Computed properties of NbMo2Se4Te2 (P3m1)

The starting structure is a calculated one from the Alexandria database (agm004562663).

How was it computed?
The geometry is from rev-vdW-DF2 (VASP, 500 eV cutoff) under symmetry constraints. Single-point runs followed with the hybrid HSE06+D3(BJ) (VASP), r2SCAN+D3(BJ) (GPAW) and LDA (GPAW).

Computing times, on virtual CPUs of a shared Intel Xeon server
Method | k-points | One run
rev-vdW-DF2 (VASP) | 11×11×2 | not given
LDA (GPAW) | 11×11×2 | 6.1 min on 2 CPUs
r2SCAN+D3(BJ) (GPAW) | 11×11×2 | 5.4 min on 8 CPUs
TM (VASP) | 11×11×2 | not given
HSE06+D3(BJ) (VASP) | 10×10×2 | not given
PBEsol+DMFT (w2dynamics) | 12×12×2 | not given
One run is the wall time to compute the 9-atom cell from scratch, at fixed geometry with those k-points, plus any analysis of its bands, orbitals and charges, which differs between methods. HSE06+D3(BJ) (VASP) takes its exact exchange from every second k-point along each axis. DMFT's k-points and times are for primitive cells, which can have fewer atoms, and one run covers its bands and all the iterations of its loop.

A machine-learned potential finds that this structure, once disturbed, distorts and gains at least 11 meV per atom. HSE06+D3(BJ) tends to make a metal's bands too wide and its moments too large, so a GGA is often nearer to measurement. The density of states is a broadened average over interpolated bands, and can be 20% or more from the value at the Fermi level itself. The spins were started parallel, and another order may lie lower.

Where are the atoms?
The crystal is trigonal (P3m1). Its primitive cell in fractional coordinates:
a, b, c = 3.38, 3.38, 20.981 Å; α, β, γ = 90°, 90°, 120°
Se 0 0 0.589
Se 0 0 0.7464
Se 0.3333 0.6667 0.2819
Se 0.3333 0.6667 0.4393
Nb 0 0 0.9993
Mo 0 0 0.3605
Mo 0.3333 0.6667 0.6676
Te 0.3333 0.6667 0.0946
Te 0.3333 0.6667 0.904

What does the calculation predict?
Property | Method and value
Formation energy (eV/atom) | rev-vdW-DF2 gives −0.540
Spin moment per atom (μB) | rev-vdW-DF2 gives 0.07, HSE06+D3(BJ) gives 0.10, r2SCAN+D3(BJ) gives 0.10, LDA gives 0.00
Volume per atom (Å³) | rev-vdW-DF2 gives 23.07
Density of states at E_F (states/eV per atom) | rev-vdW-DF2 gives 0.43, HSE06+D3(BJ) gives 0.10, r2SCAN+D3(BJ) gives 0.24, LDA gives 0.52

It has no band gap in rev-vdW-DF2, and the states at the Fermi level are mainly Nb d and Te p. It has none in HSE06+D3(BJ) either. Dynamical mean-field theory (PBEsol+DMFT in w2dynamics; U = 3.2 eV and J = 0.53 eV on Mo d; U = 3 eV and J = 0.48 eV on Nb d; a static U of 3 eV on Se p and 2 eV on Te p) describes the paramagnet at 600 K. Such results depend on U and J, and some true Mott insulators stay metals. The paramagnet is a Fermi liquid. It has a mass enhancement of 1.1 and no large unscreened d moment.